Relaxed structures: CO2

The crystal structure of CO2 was changed from Cc to fluorite or rutile. The composition was held, and the atoms and the lattice relaxed within each structure's symmetry.

CO2 (Cc), relaxed in r2SCAN (VASP):
{"group": "Cc", "cell": {"a": 4.054, "b": 6.95, "c": 6.724, "beta": 91.52}, "sites": [["C", "4a", 0.4906, 0.2831, 0.8736], ["C", "4a", 0.4942, 0.3753, 0.5006], ["O", "4a", 0.086, 0.0679, 0.5031], ["O", "4a", 0.1059, 0.1985, 0.1819], ["O", "4a", 0.1583, 0.2367, 0.8589], ["O", "4a", 0.1595, 0.3759, 0.4547]]}

CO2 (Cc), relaxed in TPSS (VASP):
{"group": "Cc", "cell": {"a": 4.086, "b": 7.025, "c": 6.784, "beta": 91.36}, "sites": [["C", "4a", 0.4904, 0.285, 0.8736], ["C", "4a", 0.4937, 0.3734, 0.5005], ["O", "4a", 0.0852, 0.0658, 0.5028], ["O", "4a", 0.1073, 0.1993, 0.1816], ["O", "4a", 0.1584, 0.2387, 0.8591], ["O", "4a", 0.1594, 0.3732, 0.4552]]}

CO2 (Cc), relaxed in LDA (SIESTA):
{"group": "Cc", "cell": {"a": 4.013, "b": 6.852, "c": 6.658, "beta": 91.79}, "sites": [["C", "4a", 0.49, 0.2796, 0.8733], ["C", "4a", 0.4943, 0.3778, 0.5008], ["O", "4a", 0.0903, 0.0717, 0.5061], ["O", "4a", 0.109, 0.2011, 0.1814], ["O", "4a", 0.1545, 0.2351, 0.8559], ["O", "4a", 0.1562, 0.3826, 0.4552]]}

CO2 (Fm-3m), unstable to distortion according to a learned potential, relaxed in r2SCAN (VASP):
{"group": "Fm-3m", "cell": {"a": 4.46}, "sites": [["C", "4a", 0, 0, 0], ["O", "8c", 0.25, 0.25, 0.25]]}

CO2 (Fm-3m), unstable to distortion according to a learned potential, relaxed in TPSS (VASP):
{"group": "Fm-3m", "cell": {"a": 4.499}, "sites": [["C", "4a", 0, 0, 0], ["O", "8c", 0.25, 0.25, 0.25]]}

CO2 (Fm-3m), unstable to distortion according to a learned potential, relaxed in LDA (SIESTA):
{"group": "Fm-3m", "cell": {"a": 4.403}, "sites": [["C", "4a", 0, 0, 0], ["O", "8c", 0.25, 0.25, 0.25]]}

CO2 (P42/mnm), unstable to distortion according to a learned potential, relaxed in r2SCAN (VASP):
{"group": "P4_2/mnm", "cell": {"a": 5.045, "c": 2.142}, "sites": [["C", "2a", 0, 0, 0], ["O", "4f", 0.1395, 0.8605, 0.5]]}

CO2 (P42/mnm), unstable to distortion according to a learned potential, relaxed in TPSS (VASP):
{"group": "P4_2/mnm", "cell": {"a": 5.345, "c": 2.153}, "sites": [["C", "2a", 0, 0, 0], ["O", "4f", 0.1331, 0.8669, 0.5]]}

CO2 (P42/mnm), unstable to distortion according to a learned potential, relaxed in LDA (SIESTA):
{"group": "P4_2/mnm", "cell": {"a": 4.706, "c": 2.141}, "sites": [["C", "2a", 0, 0, 0], ["O", "4f", 0.149, 0.851, 0.5]]}
